Relaxed structures: MgRhPdGa

In MgRhPdGa, every Pd atom was replaced by Cu, Zn or Ag. Each began in the structure of MgRhPdGa, and the atoms and the lattice relaxed within its symmetry.

MgRhPdGa (F-43m), relaxed in r2SCAN+SOC (our DFT code):
{"group": "F-43m", "cell": {"a": 6.117}, "sites": [["Ga", "4b", 0, 0, 0.5], ["Mg", "4a", 0, 0, 0], ["Pd", "4d", 0.25, 0.25, 0.75], ["Rh", "4c", 0.25, 0.25, 0.25]]}

MgRhPdGa (F-43m), relaxed in HSE06 (our DFT code):
{"group": "F-43m", "cell": {"a": 6.114}, "sites": [["Ga", "4b", 0, 0, 0.5], ["Mg", "4a", 0, 0, 0], ["Pd", "4d", 0.25, 0.25, 0.75], ["Rh", "4c", 0.25, 0.25, 0.25]]}

MgRhPdGa (F-43m), relaxed in HSE12s (our DFT code):
{"group": "F-43m", "cell": {"a": 6.102}, "sites": [["Ga", "4b", 0, 0, 0.5], ["Mg", "4a", 0, 0, 0], ["Pd", "4d", 0.25, 0.25, 0.75], ["Rh", "4c", 0.25, 0.25, 0.25]]}

MgRhPdGa (F-43m), relaxed in optB88-vdW (SIESTA):
{"group": "F-43m", "cell": {"a": 6.2}, "sites": [["Ga", "4b", 0, 0, 0.5], ["Mg", "4a", 0, 0, 0], ["Pd", "4d", 0.25, 0.25, 0.75], ["Rh", "4c", 0.25, 0.25, 0.25]]}

MgRhCuGa (F-43m), relaxed in PBEsol (our DFT code):
{"group": "F-43m", "cell": {"a": 6.039}, "sites": [["Cu", "4d", 0.25, 0.25, 0.75], ["Ga", "4b", 0, 0, 0.5], ["Mg", "4a", 0, 0, 0], ["Rh", "4c", 0.25, 0.25, 0.25]]}

MgRhCuGa (F-43m), relaxed in LDA (VASP):
{"group": "F-43m", "cell": {"a": 5.981}, "sites": [["Cu", "4d", 0.25, 0.25, 0.75], ["Ga", "4b", 0, 0, 0.5], ["Mg", "4a", 0, 0, 0], ["Rh", "4c", 0.25, 0.25, 0.25]]}

MgRhCuGa (F-43m), relaxed in r2SCAN+SOC (our DFT code):
{"group": "F-43m", "cell": {"a": 6.056}, "sites": [["Cu", "4d", 0.25, 0.25, 0.75], ["Ga", "4b", 0, 0, 0.5], ["Mg", "4a", 0, 0, 0], ["Rh", "4c", 0.25, 0.25, 0.25]]}

MgRhCuGa (F-43m), relaxed in HSE06 (our DFT code):
{"group": "F-43m", "cell": {"a": 6.08}, "sites": [["Cu", "4d", 0.25, 0.25, 0.75], ["Ga", "4b", 0, 0, 0.5], ["Mg", "4a", 0, 0, 0], ["Rh", "4c", 0.25, 0.25, 0.25]]}

MgRhCuGa (F-43m), relaxed in HSE12s (our DFT code):
{"group": "F-43m", "cell": {"a": 6.076}, "sites": [["Cu", "4d", 0.25, 0.25, 0.75], ["Ga", "4b", 0, 0, 0.5], ["Mg", "4a", 0, 0, 0], ["Rh", "4c", 0.25, 0.25, 0.25]]}

MgRhCuGa (F-43m), relaxed in optB88-vdW (SIESTA):
{"group": "F-43m", "cell": {"a": 6.126}, "sites": [["Cu", "4d", 0.25, 0.25, 0.75], ["Ga", "4b", 0, 0, 0.5], ["Mg", "4a", 0, 0, 0], ["Rh", "4c", 0.25, 0.25, 0.25]]}

MgRhZnGa (F-43m), unstable to distortion according to a learned potential, relaxed in PBEsol (our DFT code):
{"group": "F-43m", "cell": {"a": 6.145}, "sites": [["Ga", "4b", 0, 0, 0.5], ["Mg", "4a", 0, 0, 0], ["Rh", "4c", 0.25, 0.25, 0.25], ["Zn", "4d", 0.25, 0.25, 0.75]]}

MgRhZnGa (F-43m), unstable to distortion according to a learned potential, relaxed in LDA (VASP):
{"group": "F-43m", "cell": {"a": 6.084}, "sites": [["Ga", "4b", 0, 0, 0.5], ["Mg", "4a", 0, 0, 0], ["Rh", "4c", 0.25, 0.25, 0.25], ["Zn", "4d", 0.25, 0.25, 0.75]]}

MgRhZnGa (F-43m), unstable to distortion according to a learned potential, relaxed in r2SCAN+SOC (our DFT code):
{"group": "F-43m", "cell": {"a": 6.16}, "sites": [["Ga", "4b", 0, 0, 0.5], ["Mg", "4a", 0, 0, 0], ["Rh", "4c", 0.25, 0.25, 0.25], ["Zn", "4d", 0.25, 0.25, 0.75]]}

MgRhZnGa (F-43m), unstable to distortion according to a learned potential, relaxed in HSE06 (our DFT code):
{"group": "F-43m", "cell": {"a": 6.177}, "sites": [["Ga", "4b", 0, 0, 0.5], ["Mg", "4a", 0, 0, 0], ["Rh", "4c", 0.25, 0.25, 0.25], ["Zn", "4d", 0.25, 0.25, 0.75]]}

MgRhZnGa (F-43m), unstable to distortion according to a learned potential, relaxed in HSE12s (our DFT code):
{"group": "F-43m", "cell": {"a": 6.173}, "sites": [["Ga", "4b", 0, 0, 0.5], ["Mg", "4a", 0, 0, 0], ["Rh", "4c", 0.25, 0.25, 0.25], ["Zn", "4d", 0.25, 0.25, 0.75]]}

MgRhZnGa (F-43m), unstable to distortion according to a learned potential, relaxed in optB88-vdW (SIESTA):
{"group": "F-43m", "cell": {"a": 6.22}, "sites": [["Ga", "4b", 0, 0, 0.5], ["Mg", "4a", 0, 0, 0], ["Rh", "4c", 0.25, 0.25, 0.25], ["Zn", "4d", 0.25, 0.25, 0.75]]}

MgRhAgGa (F-43m), relaxed in PBEsol (our DFT code):
{"group": "F-43m", "cell": {"a": 6.219}, "sites": [["Ag", "4d", 0.25, 0.25, 0.75], ["Ga", "4b", 0, 0, 0.5], ["Mg", "4a", 0, 0, 0], ["Rh", "4c", 0.25, 0.25, 0.25]]}

MgRhAgGa (F-43m), relaxed in LDA (VASP):
{"group": "F-43m", "cell": {"a": 6.157}, "sites": [["Ag", "4d", 0.25, 0.25, 0.75], ["Ga", "4b", 0, 0, 0.5], ["Mg", "4a", 0, 0, 0], ["Rh", "4c", 0.25, 0.25, 0.25]]}

MgRhAgGa (F-43m), relaxed in r2SCAN+SOC (our DFT code):
{"group": "F-43m", "cell": {"a": 6.245}, "sites": [["Ag", "4d", 0.25, 0.25, 0.75], ["Ga", "4b", 0, 0, 0.5], ["Mg", "4a", 0, 0, 0], ["Rh", "4c", 0.25, 0.25, 0.25]]}

MgRhAgGa (F-43m), relaxed in HSE06 (our DFT code):
{"group": "F-43m", "cell": {"a": 6.259}, "sites": [["Ag", "4d", 0.25, 0.25, 0.75], ["Ga", "4b", 0, 0, 0.5], ["Mg", "4a", 0, 0, 0], ["Rh", "4c", 0.25, 0.25, 0.25]]}

MgRhAgGa (F-43m), relaxed in HSE12s (our DFT code):
{"group": "F-43m", "cell": {"a": 6.253}, "sites": [["Ag", "4d", 0.25, 0.25, 0.75], ["Ga", "4b", 0, 0, 0.5], ["Mg", "4a", 0, 0, 0], ["Rh", "4c", 0.25, 0.25, 0.25]]}

MgRhAgGa (F-43m), relaxed in optB88-vdW (SIESTA):
{"group": "F-43m", "cell": {"a": 6.32}, "sites": [["Ag", "4d", 0.25, 0.25, 0.75], ["Ga", "4b", 0, 0, 0.5], ["Mg", "4a", 0, 0, 0], ["Rh", "4c", 0.25, 0.25, 0.25]]}

MgRhCuGa (F-43m), held on the lattice of MgRhPdGa, relaxed in r2SCAN (our DFT code):
{"group": "F-43m", "cell": {"a": 6.117}, "sites": [["Cu", "4d", 0.25, 0.25, 0.75], ["Ga", "4b", 0, 0, 0.5], ["Mg", "4a", 0, 0, 0], ["Rh", "4c", 0.25, 0.25, 0.25]]}

MgRhCuGa (F-43m), held on the lattice of MgRhPdGa, relaxed in PBEsol (our DFT code):
{"group": "F-43m", "cell": {"a": 6.096}, "sites": [["Cu", "4d", 0.25, 0.25, 0.75], ["Ga", "4b", 0, 0, 0.5], ["Mg", "4a", 0, 0, 0], ["Rh", "4c", 0.25, 0.25, 0.25]]}

MgRhCuGa (F-43m), held on the lattice of MgRhPdGa, relaxed in LDA (VASP):
{"group": "F-43m", "cell": {"a": 6.043}, "sites": [["Cu", "4d", 0.25, 0.25, 0.75], ["Ga", "4b", 0, 0, 0.5], ["Mg", "4a", 0, 0, 0], ["Rh", "4c", 0.25, 0.25, 0.25]]}

MgRhCuGa (F-43m), held on the lattice of MgRhPdGa, relaxed in r2SCAN+SOC (our DFT code):
{"group": "F-43m", "cell": {"a": 6.117}, "sites": [["Cu", "4d", 0.25, 0.25, 0.75], ["Ga", "4b", 0, 0, 0.5], ["Mg", "4a", 0, 0, 0], ["Rh", "4c", 0.25, 0.25, 0.25]]}

MgRhCuGa (F-43m), held on the lattice of MgRhPdGa, relaxed in HSE06 (our DFT code):
{"group": "F-43m", "cell": {"a": 6.114}, "sites": [["Cu", "4d", 0.25, 0.25, 0.75], ["Ga", "4b", 0, 0, 0.5], ["Mg", "4a", 0, 0, 0], ["Rh", "4c", 0.25, 0.25, 0.25]]}

MgRhCuGa (F-43m), held on the lattice of MgRhPdGa, relaxed in HSE12s (our DFT code):
{"group": "F-43m", "cell": {"a": 6.102}, "sites": [["Cu", "4d", 0.25, 0.25, 0.75], ["Ga", "4b", 0, 0, 0.5], ["Mg", "4a", 0, 0, 0], ["Rh", "4c", 0.25, 0.25, 0.25]]}

MgRhCuGa (F-43m), held on the lattice of MgRhPdGa, relaxed in optB88-vdW (SIESTA):
{"group": "F-43m", "cell": {"a": 6.2}, "sites": [["Cu", "4d", 0.25, 0.25, 0.75], ["Ga", "4b", 0, 0, 0.5], ["Mg", "4a", 0, 0, 0], ["Rh", "4c", 0.25, 0.25, 0.25]]}
